Relaxed structures: NbAu2

Hydrostatic pressure was applied to NbAu2. The atoms and the lattice relaxed at each pressure.

NbAu2 (P6/mmm), relaxed in LAK (VASP):
{"group": "P6/mmm", "cell": {"a": 4.738, "c": 2.791}, "sites": [["Au", "2d", "1/3", "2/3", 0.5], ["Nb", "1a", 0, 0, 0]]}

NbAu2 (P6/mmm), at 4 GPa, relaxed in r2SCAN (our DFT code):
{"group": "P6/mmm", "cell": {"a": 4.631, "c": 2.726}, "sites": [["Au", "2d", "1/3", "2/3", 0.5], ["Nb", "1a", 0, 0, 0]]}

NbAu2 (P6/mmm), at 4 GPa, relaxed in PBEsol (our DFT code):
{"group": "P6/mmm", "cell": {"a": 4.591, "c": 2.715}, "sites": [["Au", "2d", "1/3", "2/3", 0.5], ["Nb", "1a", 0, 0, 0]]}

NbAu2 (P6/mmm), at 4 GPa, relaxed in optB86b-vdW (VASP):
{"group": "P6/mmm", "cell": {"a": 4.622, "c": 2.73}, "sites": [["Au", "2d", "1/3", "2/3", 0.5], ["Nb", "1a", 0, 0, 0]]}

NbAu2 (P6/mmm), at 4 GPa, relaxed in MS-PBEl (VASP):
{"group": "P6/mmm", "cell": {"a": 4.591, "c": 2.72}, "sites": [["Au", "2d", "1/3", "2/3", 0.5], ["Nb", "1a", 0, 0, 0]]}

NbAu2 (P6/mmm), at 4 GPa, relaxed in LAK (VASP):
{"group": "P6/mmm", "cell": {"a": 4.7, "c": 2.769}, "sites": [["Au", "2d", "1/3", "2/3", 0.5], ["Nb", "1a", 0, 0, 0]]}

NbAu2 (P6/mmm), at 4 GPa, relaxed in HSE06 (our DFT code):
{"group": "P6/mmm", "cell": {"a": 4.628, "c": 2.707}, "sites": [["Au", "2d", "1/3", "2/3", 0.5], ["Nb", "1a", 0, 0, 0]]}

NbAu2 (P6/mmm), at 4 GPa, relaxed in LDA (SIESTA):
{"group": "P6/mmm", "cell": {"a": 4.569, "c": 2.694}, "sites": [["Au", "2d", "1/3", "2/3", 0.5], ["Nb", "1a", 0, 0, 0]]}

NbAu2 (P6/mmm), at 8 GPa, relaxed in r2SCAN (our DFT code):
{"group": "P6/mmm", "cell": {"a": 4.603, "c": 2.711}, "sites": [["Au", "2d", "1/3", "2/3", 0.5], ["Nb", "1a", 0, 0, 0]]}

NbAu2 (P6/mmm), at 8 GPa, relaxed in PBEsol (our DFT code):
{"group": "P6/mmm", "cell": {"a": 4.565, "c": 2.7}, "sites": [["Au", "2d", "1/3", "2/3", 0.5], ["Nb", "1a", 0, 0, 0]]}

NbAu2 (P6/mmm), at 8 GPa, relaxed in optB86b-vdW (VASP):
{"group": "P6/mmm", "cell": {"a": 4.594, "c": 2.715}, "sites": [["Au", "2d", "1/3", "2/3", 0.5], ["Nb", "1a", 0, 0, 0]]}

NbAu2 (P6/mmm), at 8 GPa, relaxed in MS-PBEl (VASP):
{"group": "P6/mmm", "cell": {"a": 4.565, "c": 2.705}, "sites": [["Au", "2d", "1/3", "2/3", 0.5], ["Nb", "1a", 0, 0, 0]]}

NbAu2 (P6/mmm), at 8 GPa, relaxed in LAK (VASP):
{"group": "P6/mmm", "cell": {"a": 4.666, "c": 2.75}, "sites": [["Au", "2d", "1/3", "2/3", 0.5], ["Nb", "1a", 0, 0, 0]]}

NbAu2 (P6/mmm), at 8 GPa, relaxed in HSE06 (our DFT code):
{"group": "P6/mmm", "cell": {"a": 4.6, "c": 2.692}, "sites": [["Au", "2d", "1/3", "2/3", 0.5], ["Nb", "1a", 0, 0, 0]]}

NbAu2 (P6/mmm), at 8 GPa, relaxed in LDA (SIESTA):
{"group": "P6/mmm", "cell": {"a": 4.546, "c": 2.68}, "sites": [["Au", "2d", "1/3", "2/3", 0.5], ["Nb", "1a", 0, 0, 0]]}

NbAu2 (P6/mmm), at 12 GPa, relaxed in r2SCAN (our DFT code):
{"group": "P6/mmm", "cell": {"a": 4.577, "c": 2.697}, "sites": [["Au", "2d", "1/3", "2/3", 0.5], ["Nb", "1a", 0, 0, 0]]}

NbAu2 (P6/mmm), at 12 GPa, relaxed in PBEsol (our DFT code):
{"group": "P6/mmm", "cell": {"a": 4.541, "c": 2.687}, "sites": [["Au", "2d", "1/3", "2/3", 0.5], ["Nb", "1a", 0, 0, 0]]}

NbAu2 (P6/mmm), at 12 GPa, relaxed in optB86b-vdW (VASP):
{"group": "P6/mmm", "cell": {"a": 4.569, "c": 2.701}, "sites": [["Au", "2d", "1/3", "2/3", 0.5], ["Nb", "1a", 0, 0, 0]]}

NbAu2 (P6/mmm), at 12 GPa, relaxed in MS-PBEl (VASP):
{"group": "P6/mmm", "cell": {"a": 4.541, "c": 2.691}, "sites": [["Au", "2d", "1/3", "2/3", 0.5], ["Nb", "1a", 0, 0, 0]]}

NbAu2 (P6/mmm), at 12 GPa, relaxed in LAK (VASP):
{"group": "P6/mmm", "cell": {"a": 4.636, "c": 2.733}, "sites": [["Au", "2d", "1/3", "2/3", 0.5], ["Nb", "1a", 0, 0, 0]]}

NbAu2 (P6/mmm), at 12 GPa, relaxed in HSE06 (our DFT code):
{"group": "P6/mmm", "cell": {"a": 4.574, "c": 2.679}, "sites": [["Au", "2d", "1/3", "2/3", 0.5], ["Nb", "1a", 0, 0, 0]]}

NbAu2 (P6/mmm), at 12 GPa, relaxed in LDA (SIESTA):
{"group": "P6/mmm", "cell": {"a": 4.524, "c": 2.668}, "sites": [["Au", "2d", "1/3", "2/3", 0.5], ["Nb", "1a", 0, 0, 0]]}
